Relaxed structures: ScGe2SbS5

Sheets with different numbers of (0001) layers were taken from layered ScGe2SbS5, stacked as in the bulk. Indices refer to the conventional cell of the ordered crystal (P3m1). Each sheet stands free in vacuum, and its atoms and in-plane lattice relaxed.

A sheet of ScGe2SbS5 (P3m1), 1 layer, relaxed in rVV10:
9
Lattice="3.8686 0 0 -1.9343 3.3503 0 0 0 25.7002" pbc="T T F"
S 1.934 1.117 6.527
Sb 0 0 7.998
S 0 2.234 9.91
Ge 1.934 1.117 11.475
S 0 0 13.1
Ge 0 2.234 14.68
S 1.934 1.117 16.317
Sc 0 0 18.014
S 0 2.234 19.159

A sheet of ScGe2SbS5 (P3m1), 2 layers, relaxed in rVV10:
18
Lattice="3.8691 0 0 -1.9345 3.3507 0 0 0 41.1594" pbc="T T F"
S 1.935 1.117 6.497
Sb 0 0 7.966
S 0 2.234 9.878
Ge 1.935 1.117 11.439
S 0 0 13.067
Ge 0 2.234 14.64
S 1.935 1.117 16.286
Sc 0 0 17.967
S 0 2.234 19.123
S 1.935 1.117 22.02
Sb 0 0 23.49
S 0 2.234 25.407
Ge 1.935 1.117 26.967
S 0 0 28.596
Ge 0 2.234 30.173
S 1.935 1.117 31.814
Sc 0 0 33.508
S 0 2.234 34.654
